Relaxed structures: Ag2CdSnSe4

One point defect at a time was put into Ag2CdSnSe4: Sn-on-Cd antisite; Cd-on-Sn antisite. The perfect cell has 32 atoms. Its lattice was held, and the atoms relaxed.

Ag2CdSnSe4 (Pm), relaxed in r2SCAN:
{"group": "Pm", "cell": {"a": 7.062, "b": 4.228, "c": 7.574, "beta": 90.44}, "sites": [["Ag", "1a", 0.0139, 0, 0.9887], ["Ag", "1a", 0.5307, 0, 0.3545], ["Cd", "1b", 0.986, 0.5, 0.4871], ["Se", "1a", 0.3907, 0, 0.9988], ["Se", "1a", 0.8935, 0, 0.3116], ["Se", "1b", 0.3733, 0.5, 0.5097], ["Se", "1b", 0.8729, 0.5, 0.8219], ["Sn", "1b", 0.5148, 0.5, 0.8168]]}

Ag2CdSnSe4 (Pm), relaxed in PBEsol:
{"group": "Pm", "cell": {"a": 6.977, "b": 4.252, "c": 7.366, "beta": 90.23}, "sites": [["Ag", "1a", 0.0109, 0, 0.9884], ["Ag", "1a", 0.5257, 0, 0.3474], ["Cd", "1b", 0.991, 0.5, 0.4883], ["Se", "1a", 0.3845, 0, 0.0025], ["Se", "1a", 0.8915, 0, 0.3169], ["Se", "1b", 0.3784, 0.5, 0.4978], ["Se", "1b", 0.8792, 0.5, 0.8299], ["Sn", "1b", 0.5146, 0.5, 0.818]]}

A neutral Sn-on-Cd antisite in Ag2CdSnSe4 (Pm), 32-atom cell, relaxed in r2SCAN:
32
Lattice="-7.0352 0 7.5449 7.0894 0 7.6036 7.0623 8.4558 0.0293" pbc="T T T"
Ag 6.938 8.426 0.235
Se 6.07 6.244 1.4
Se 2.687 2.114 3.332
Se 2.653 6.413 3.791
Cd 7.016 6.401 3.875
Cd 0.106 2.114 3.991
Ag 3.843 0.088 4.441
Ag 3.843 4.14 4.441
Se 6.324 4.161 5.212
Ag 3.823 8.36 5.201
Se -0.677 4.233 5.281
Se 6.385 8.451 5.31
Se 9.562 4.679 7.533
Se 2.5 8.005 7.503
Se 2.877 0.111 7.646
Se 2.877 4.117 7.646
Ag 0.227 0.063 7.721
Ag 0.227 4.165 7.721
Ag 6.965 4.258 7.809
Sn -3.433 2.114 8.369
Sn 3.562 6.266 8.998
Se 6.097 6.44 8.975
Sn 10.624 6.418 9.028
Se -0.714 2.114 9.091
Sn 3.661 2.114 9.084
Se 6.186 2.114 9.097
Se 2.68 6.271 11.365
Cd 7.043 6.282 11.449
Sn 0.108 2.114 11.481
Se 2.775 2.114 11.535
Se -0.712 0.067 12.757
Ag 3.85 4.324 12.775

A neutral Sn-on-Cd antisite in Ag2CdSnSe4 (Pm), 32-atom cell, relaxed in PBEsol:
32
Lattice="-6.9633 0 7.3502 6.9896 0 7.3819 6.9765 8.5045 0.0158" pbc="T T T"
Ag 6.899 8.48 0.205
Se 6.077 6.286 1.268
Se 2.689 2.126 3.492
Cd 6.955 6.436 3.739
Se 2.652 6.433 3.75
Cd 0.086 2.126 3.872
Ag 3.676 0.047 4.627
Ag 3.676 4.205 4.627
Se 6.237 4.205 5.037
Ag 3.719 8.49 4.982
Se -0.721 4.259 5.093
Se 6.256 8.497 5.109
Se 2.803 0.058 7.332
Se 2.803 4.194 7.332
Se 9.466 4.658 7.293
Se 2.49 8.099 7.277
Ag 0.211 0.078 7.491
Ag 0.211 4.174 7.491
Ag 6.912 4.277 7.571
Sn -3.527 2.126 8.281
Se 6.09 6.47 8.634
Se -0.777 2.126 8.725
Sn 3.617 2.126 8.712
Se 6.16 2.126 8.748
Sn 3.547 6.318 8.738
Sn 10.523 6.439 8.754
Sn 0.051 2.126 11.129
Se 2.665 6.324 11.117
Cd 6.968 6.321 11.105
Se 2.724 2.126 11.184
Ag 3.732 4.267 12.348
Se -0.727 0.047 12.387

A neutral Cd-on-Sn antisite in Ag2CdSnSe4 (Pm), 32-atom cell, relaxed in r2SCAN:
32
Lattice="-7.0352 0 7.5449 7.0894 0 7.6036 7.0623 8.4558 0.0293" pbc="T T T"
Ag 7.082 8.449 0.124
Se 6.157 6.322 1.368
Se 2.669 6.325 3.734
Se 2.663 2.114 3.785
Cd 7.008 6.316 3.901
Cd 0.047 2.114 3.974
Ag 3.796 0.037 4.8
Ag 3.796 4.191 4.8
Ag 3.728 8.395 5.008
Se 6.325 4.187 5.22
Se -0.76 4.259 5.211
Se 6.302 8.425 5.24
Se 2.817 0.034 7.643
Se 2.817 4.194 7.643
Se 9.776 4.34 7.584
Se 2.714 8.344 7.555
Ag 0.086 0.023 7.655
Ag 0.086 4.205 7.655
Ag 7.109 4.234 7.698
Cd -3.427 2.114 8.882
Se -0.8 2.114 8.874
Sn 3.622 6.373 8.926
Se 6.184 6.362 8.942
Sn 3.697 2.114 9.036
Se 6.245 2.114 9.016
Sn 10.684 6.31 8.955
Cd 0.019 2.114 11.335
Se 2.696 6.358 11.308
Se 2.757 2.114 11.397
Cd 7.036 6.367 11.475
Ag 3.755 4.288 12.582
Se -0.71 0.041 12.765

A neutral Cd-on-Sn antisite in Ag2CdSnSe4 (Pm), 32-atom cell, relaxed in PBEsol:
32
Lattice="-6.9633 0 7.3502 6.9896 0 7.3819 6.9765 8.5045 0.0158" pbc="T T T"
Ag 6.995 8.502 0.071
Se 6.134 6.37 1.251
Se 2.674 6.364 3.718
Cd 0.074 2.126 3.83
Se 2.677 2.126 3.754
Cd 6.959 6.354 3.772
Ag 3.645 0.028 4.847
Ag 3.645 4.224 4.847
Ag 3.651 8.472 4.892
Se 6.202 4.22 5.009
Se -0.771 4.272 5.011
Se 6.205 8.484 5.026
Se 2.645 8.439 7.339
Ag 0.067 0.01 7.427
Se 2.712 0.006 7.393
Ag 0.067 4.242 7.427
Se 2.712 4.246 7.393
Ag 7.008 4.255 7.437
Se 9.622 4.318 7.355
Se -0.779 2.126 8.562
Se 6.147 6.387 8.618
Cd -3.381 2.126 8.669
Se 6.197 2.126 8.675
Sn 10.55 6.327 8.696
Sn 3.574 6.43 8.68
Sn 3.631 2.126 8.753
Cd 0.009 2.126 11.022
Se 2.713 2.126 11.138
Se 2.687 6.393 11.084
Cd 6.972 6.403 11.138
Ag 3.664 4.285 12.258
Se -0.762 0.033 12.36
